Crystal record: Ga3Al3As3Bi2Sb (Cm)

Ga3Al3As3Bi2Sb was modelled from GaAlAsSb (R3m; itself made from AlSb by substitution) by replacing 66.7% of the Sb by Bi in an ordered pattern.

Method
We optimised the atoms and lattice with plane-wave PBE in GPAW, keeping the symmetry. We then ran LAK (VASP) on the result. For comparison we relaxed it with the machine-learned potential PET-OMat-S.

Computing times, on virtual CPUs of a shared server
Method | k-points | One run
PBE (GPAW) | 4×4×4 | 2.9 min on 4 CPUs
LAK (VASP) | 4×4×4 | not given
PET-OMat-S | n/a | under 1 s on 1 CPU
One run is the wall time to compute the 12-atom cell from scratch, at fixed geometry with those k-points, plus any analysis of its bands, orbitals and charges, which differs between methods.

Spin-orbit coupling is left out of the properties listed below, though the crystal holds Bi.

Structure
The crystal is monoclinic (Cm). Its primitive cell in fractional coordinates:
a, b, c = 7.394, 7.391, 7.44 Å; α, β, γ = 109.31°, 99.51°, 60.01°
Al 0.0002 0.0071 0.0219
Al 0.3331 0.3407 0.0219
Al 0.6667 0.6714 0.0138
Ga 0.3407 0.8204 0.4801
Ga 0.6667 0.1652 0.481
Ga 0.9926 0.4945 0.4801
As 0.3352 0.7068 0.1228
As 0.6667 0.041 0.1232
As 0.9981 0.3753 0.1228
Bi 0.0012 0.8755 0.6278
Bi 0.3321 0.2101 0.6278
Sb 0.6667 0.5419 0.6269

Properties
Band gap (eV): PBE gives 0.00, LAK gives 0.10
Formation energy (eV/atom): PBE gives −0.191, PET-OMat-S gives −0.169
Volume per atom (Å³): PBE gives 27.69, PET-OMat-S gives 27.72
Bulk modulus (GPa): PBE gives 51, PET-OMat-S gives 49
Shear modulus (GPa): PBE gives 28, PET-OMat-S gives 29
Debye temperature from elasticity (K): PBE gives 253, PET-OMat-S gives 256

It has no band gap in PBE.

Stability
At 0 K, PBE finds no imaginary vibration at the zone centre.